Computed properties of CsNa2BiF6 (R3)

CsNa2BiF6 was derived from CsRb2BiF6 (R3) by replacing Rb by Na.

How was it computed?
HSE06: hybrid DFT, gave the structure
r2SCAN: meta-GGA DFT, relaxed for itself
HISS+SOC: hybrid DFT, relaxed for itself
PET-MAD-S 1.6: machine-learned potential, relaxed for itself

Computing times, on virtual CPUs of a shared Intel Xeon server
Method | k-points | One run
HSE06 | 3×3×3 | 1.8 min on 1 CPU
r2SCAN | 5×5×5 | 3.4 min on 1 CPU
r2SCAN+rVV10 | 5×5×5 | 50 s on 1 CPU
HISS+SOC | 3×3×3 | 3.3 min on 8 CPUs
PET-MAD-S 1.6 | n/a | under 1 s on 1 CPU
One run is the wall time to compute the 10-atom cell from scratch, at fixed geometry with those k-points, plus any analysis of its bands, orbitals and charges, which differs between methods. Semilocal runs correct the energies, forces and stresses of HSE06 and HISS+SOC for a coarse k-mesh, and a single run's time leaves them out.

HISS is a doubly range-separated hybrid on PBE, with exact exchange only at middle range. The HSE06 k-mesh is coarse, which can put its gap about 0.05 eV off.

Where are the atoms?
{"space_group": "R3 (No. 146, hexagonal axes)", "abc_angstrom": [6.232, 6.232, 15.929], "angles": [90, 90, 120], "sites": [["F", "9b", 0.2392, 0.3802, 0.2706], ["F", "9b", 0.3415, 0.0268, 0.1274], ["Na", "3a", 0, 0, 0.2042], ["Na", "3a", 0, 0, 0.7225], ["Cs", "3a", 0, 0, 0.9768], ["Bi", "3a", 0, 0, 0.5082]]}

Cs has 6 F at 2.89 to 3.15 Å; Na has 6 F at 2.28 to 2.46 Å; Bi has 6 F at 2.19 to 2.35 Å.

What is known of its stability?
At 0 K, HSE06 finds no imaginary vibration at the zone centre.

What does the calculation predict?
Property | HSE06 | r2SCAN | HISS+SOC | PET-MAD-S 1.6
Band gap (eV) | 6.38 | 5.44 | 6.46 | n/a
Formation energy (eV/atom) | −2.689 | −2.823 | n/a | −2.851
Volume per atom (Å³) | 17.86 | 17.16 | 17.56 | 17.13
Bulk modulus (GPa) | n/a | n/a | n/a | 31
Harmonic-mean electron mass (m_e) | n/a | 0.860 | 1.540 | n/a
Shear modulus (GPa) | n/a | n/a | n/a | 13

In HSE06 the gap is indirect.